Al3P2As (Cm)

This crystal was modelled from In3P2As (Imm2; itself made from InP by substitution) by replacing In by Al, then rearranging the P and As atoms into a pattern of space group Cm.

We optimised the atoms and lattice with plane-wave PBEsol in our DFT code, keeping the symmetry. We then ran the hybrid PBE0 (VASP) on the result. For comparison we relaxed it with the machine-learned potential PET-MAD-S 1.6.

Computing times, on virtual CPUs of a shared Intel Xeon (Granite Rapids) server
Method | k-points | One run
PBEsol (our DFT code) | 5×4×5 | 91 s on 1 CPU
r2SCAN+rVV10 (VASP) | 5×4×5 | not given
PBE0 (VASP) | 3×2×3 | not given
PET-MAD-S 1.6 | n/a | under 1 s on 1 CPU
One run is the wall time to compute the 12-atom cell from scratch, at fixed geometry with those k-points, plus any analysis of its bands, orbitals and charges, which differs between methods.

The PBE0 k-mesh misses a band edge, which was reached by a step of 0.32 eV along the PBEsol bands. The formation energy's elemental references include orthorhombic P.

The crystal is monoclinic (Cm). Its primitive cell in POSCAR format:
Al3P2As
1.0
-3.9151 -0.0006 -5.5361
-3.9159 -0.0006 5.5366
-1.9584 5.8723 -2.768
P As Al
4 2 6
Direct
0.5422 0.1263 0.6651
0.0417 0.6249 0.6651
0.7076 0.6246 0.3341
0.3767 0.6246 0.996
0.2096 0.1257 0.3307
0.8753 0.1257 0.9994
0.6671 0.4994 0.6651
0.1726 0.9958 0.6651
0.4998 0.9951 0.9896
0.0027 0.5081 0.9988
0.8243 0.9951 0.3406
0.3365 0.5081 0.3313

Property | PBEsol | PBE0 | PET-MAD-S 1.6
Band gap (eV) | 1.34 | 2.84 | n/a
Formation energy (eV/atom) | −0.527 | n/a | −0.691
Volume per atom (Å³) | 21.22 | n/a | 21.30
Bulk modulus (GPa) | 82 | n/a | 75
Harmonic-mean hole mass (m_e) | 0.31 | n/a | n/a

In PBEsol the gap is indirect; the valence edge is mainly As p and P p.

At 0 K, PBEsol finds no imaginary vibration at the zone centre. In PBEsol another ordering, of space group Cc, lies 2 meV/atom lower.